Relaxed structures: CrFeB2

A uniaxial stress strained CrFeB2 along [110]. Positive strain is tensile. The atoms and the rest of the lattice relaxed, so that the only stress is the imposed one.

CrFeB2 (I41md), -1% uniaxial strain along [110], spin-polarized, relaxed in PBE (VASP):
{"group": "Fdd2", "cell": {"a": 4.102, "b": 4.146, "c": 15.407}, "sites": [["B", "8a", 0, 0, 0.091], ["B", "8a", 0, 0, 0.4089], ["Cr", "8a", 0, 0, 0.554], ["Fe", "8a", 0, 0, 0.9461]]}

CrFeB2 (I41md), +1% uniaxial strain along [110], spin-polarized, relaxed in PBE (VASP):
{"group": "Fdd2", "cell": {"a": 4.14, "b": 4.184, "c": 15.312}, "sites": [["B", "8a", 0, 0, 0.159], ["B", "8a", 0, 0, 0.841], ["Cr", "8a", 0, 0, 0.6959], ["Fe", "8a", 0, 0, 0.304]]}

CrFeB2 (I41md), +2% uniaxial strain along [110], spin-polarized, relaxed in PBE (VASP):
{"group": "Fdd2", "cell": {"a": 4.137, "b": 4.226, "c": 15.267}, "sites": [["B", "8a", 0, 0, 0.159], ["B", "8a", 0, 0, 0.8411], ["Cr", "8a", 0, 0, 0.6959], ["Fe", "8a", 0, 0, 0.304]]}

CrFeB2 (I41md), +2% uniaxial strain along [110], other dimensions held, spin-polarized, relaxed in PBE (VASP):
{"group": "Fdd2", "cell": {"a": 4.143, "b": 4.226, "c": 15.359}, "sites": [["B", "8a", 0, 0, 0.1589], ["B", "8a", 0, 0, 0.8412], ["Cr", "8a", 0, 0, 0.6959], ["Fe", "8a", 0, 0, 0.3041]]}
